Relaxed structures: SrYO

Films of SrYO were cut with (001) or (110) faces. Each has the bulk's composition, and bare surfaces. Indices refer to the conventional cell of the ordered crystal (C2/m). The in-plane lattice was held at the bulk's, and all atoms relaxed.

SrYO (C2/m), relaxed in PBEsol:
{"group": "C2/m", "cell": {"a": 24.813, "b": 3.954, "c": 7.766, "beta": 91.9}, "sites": [["O", "4i", 0.2494, 0.5, 0.124], ["O", "4i", 0.2499, 0.5, 0.626], ["Sr", "4i", 0.0679, 0, 0.3549], ["Sr", "4i", 0.0753, 0.5, 0.8578], ["Y", "4i", 0.2079, 0, 0.1199], ["Y", "4i", 0.2088, 0, 0.6214]]}

SrYO (C2/m), relaxed in r2SCAN+D3(BJ)-ATM:
{"group": "C2/m", "cell": {"a": 25.175, "b": 3.98, "c": 7.817, "beta": 91.8}, "sites": [["O", "4i", 0.2492, 0.5, 0.1239], ["O", "4i", 0.2499, 0, 0.3739], ["Sr", "4i", 0.0682, 0, 0.3564], ["Sr", "4i", 0.0754, 0.5, 0.8588], ["Y", "4i", 0.2082, 0, 0.1198], ["Y", "4i", 0.2092, 0, 0.622]]}

The (001) surface of SrYO (C2/m), 7.8 Å film, relaxed in r2SCAN:
12
Lattice="3.9965 0 0 -1.9983 12.6479 0 0 0 18.8775" pbc="T T F"
O 1.998 5.717 6.564
Y 0 4.884 6.672
Sr 1.998 10.902 6.74
Y 1.998 7.036 8.358
O 0 6.058 8.479
Sr 1.998 1.694 8.587
Sr 0 10.43 10.291
O 1.998 6.066 10.399
Y 0 5.088 10.519
Sr 0 1.222 12.137
Y 1.998 7.24 12.206
O 0 6.407 12.314

The (001) surface of SrYO (C2/m), 7.8 Å film, relaxed in PBEsol:
12
Lattice="3.9538 0 0 -1.9769 12.4068 0 0 0 18.8775" pbc="T T F"
O 1.977 5.576 6.575
Y 0 4.738 6.699
Sr 1.977 10.723 6.804
Y 1.977 6.899 8.352
O 0 5.922 8.484
Sr 1.977 1.663 8.625
Sr 0 10.229 10.252
O 1.977 5.971 10.394
Y 0 4.994 10.526
Sr 0 1.17 12.074
Y 1.977 7.155 12.178
O 0 6.317 12.303

The (001) surface of SrYO (C2/m), 7.8 Å film, relaxed in r2SCAN+D3(BJ)-ATM:
12
Lattice="3.9805 0 0 -1.9902 12.5864 0 0 0 18.8775" pbc="T T F"
O 1.99 5.694 6.558
Y 0 4.852 6.671
Sr 1.99 10.85 6.742
Y 1.99 7.008 8.359
O 0 6.023 8.479
Sr 1.99 1.683 8.594
Sr 0 10.382 10.283
O 1.99 6.042 10.399
Y 0 5.057 10.519
Sr 0 1.215 12.135
Y 1.99 7.213 12.206
O 0 6.371 12.32

The (110) surface of SrYO (C2/m), 7.8 Å film, relaxed in r2SCAN:
24
Lattice="7.8427 0.005 0 -0.4064 12.7983 0 0 0 20.2213" pbc="T T F"
Sr 3.065 2.182 6.763
O 2.753 6.732 7.239
O 6.666 6.66 7.26
Sr 0.403 11.476 7.287
Y 0.82 5.82 7.426
Y 4.696 5.81 7.487
Y 2.715 8.166 8.916
Y 6.675 8.16 8.908
Sr 6.992 2.583 8.956
O 0.781 7.154 9.155
O 4.699 7.216 9.154
Sr 4.347 11.762 9.537
Sr 3.09 2.945 10.684
O 2.738 7.491 11.067
O 6.656 7.553 11.066
Y 0.763 6.547 11.314
Y 4.722 6.541 11.305
Sr 0.445 12.124 11.265
Y 2.741 8.897 12.734
Y 6.617 8.887 12.795
Sr 7.035 3.231 12.934
O 0.771 8.047 12.961
O 4.684 7.974 12.982
Sr 4.372 12.525 13.458

The (110) surface of SrYO (C2/m), 7.8 Å film, relaxed in PBEsol:
24
Lattice="7.7662 0 0 -0.4104 12.5566 0 0 0 20.2213" pbc="T T F"
Sr 3.037 2.102 6.842
O 6.597 6.521 7.277
O 2.72 6.599 7.254
Sr 0.366 11.268 7.343
Y 0.809 5.68 7.461
Y 4.644 5.673 7.519
Y 2.682 8.023 8.926
Y 6.608 8.014 8.914
Sr 6.92 2.521 8.994
O 0.769 7.013 9.166
O 4.648 7.081 9.161
Sr 4.294 11.536 9.566
Sr 3.062 2.889 10.655
O 2.707 7.344 11.06
O 6.587 7.411 11.056
Sr 0.436 11.903 11.227
Y 0.748 6.41 11.308
Y 4.674 6.401 11.296
Y 2.711 8.752 12.702
Y 6.547 8.744 12.761
Sr 6.99 3.156 12.879
O 0.758 7.903 12.944
O 4.636 7.826 12.967
Sr 4.318 12.322 13.379

The (110) surface of SrYO (C2/m), 7.8 Å film, relaxed in r2SCAN+D3(BJ)-ATM:
24
Lattice="7.8172 0.0054 0 -0.4044 12.7363 0 0 0 20.2213" pbc="T T F"
Sr 3.063 2.172 6.766
O 2.744 6.718 7.233
O 6.646 6.645 7.254
Sr 0.396 11.431 7.291
Y 0.819 5.796 7.422
Y 4.681 5.789 7.481
Y 2.705 8.14 8.921
Y 6.654 8.135 8.913
Sr 6.97 2.579 8.966
O 0.779 7.12 9.156
O 4.684 7.185 9.155
Sr 4.337 11.712 9.547
Sr 3.077 2.924 10.674
O 2.73 7.451 11.066
O 6.635 7.516 11.065
Y 0.76 6.501 11.308
Y 4.709 6.496 11.3
Sr 0.444 12.058 11.255
Y 2.733 8.847 12.74
Y 6.595 8.84 12.799
Sr 7.018 3.205 12.93
O 4.67 7.918 12.988
O 0.768 7.991 12.968
Sr 4.351 12.465 13.455
